Computed properties of K3Na3Cu6As4 (Cm)

The starting structure is that of K3Cu3P2 (R-3m), with P replaced by As and half of the K replaced by Na in one ordered arrangement.

Method
We optimised the atoms and lattice with plane-wave PBEsol in VASP, keeping the symmetry. For comparison we relaxed it with the machine-learned potential PET-OMat-S.

Computing times, on virtual CPUs of a shared server
Method | k-points | One run
PBEsol (VASP) | 5×5×3 | 4 min on 4 CPUs
PET-OMat-S | n/a | under 1 s on 1 CPU
One run is the wall time to compute the 16-atom cell from scratch, at fixed geometry with those k-points, plus any analysis of its bands, orbitals and charges, which differs between methods.

Structure
data_K3Na3Cu6As4
_symmetry_space_group_name_H-M 'Cm'
_symmetry_Int_Tables_number 8
_cell_length_a 13.8
_cell_length_b 5.452
_cell_length_c 9.435
_cell_angle_alpha 90
_cell_angle_beta 103.2
_cell_angle_gamma 90
loop_
_atom_site_label
_atom_site_fract_x
_atom_site_fract_y
_atom_site_fract_z
Na1 0.736 0 0.2439
Na2 0.1333 0 0.0461
Na3 0.6314 0 0.5416
K1 0.3653 0 0.4537
K2 0.8665 0 0.9575
K3 0.249 0 0.7497
Cu1 0.0016 0.25 0.2505
Cu2 0.5017 0 0.0025
Cu3 0.0022 0.2517 0.7518
Cu4 0.002 0 0.4976
As1 0.3715 0 0.1255
As2 0.1311 0 0.3737
As3 0.8742 0 0.6234
As4 0.6306 0 0.8803

Stability
At 0 K, PET-OMat-S finds no imaginary vibration in a supercell of 64 atoms.

Properties
Band gap (eV): PBEsol gives 0.74
Formation energy (eV/atom): PBEsol gives −0.244, PET-OMat-S gives −0.281
Volume per atom (Å³): PBEsol gives 21.60, PET-OMat-S gives 22.83
Bulk modulus (GPa): PET-OMat-S gives 24
Harmonic-mean hole mass (m_e): PBEsol gives 0.51

In PBEsol the gap is direct; the valence edge is mainly Cu d.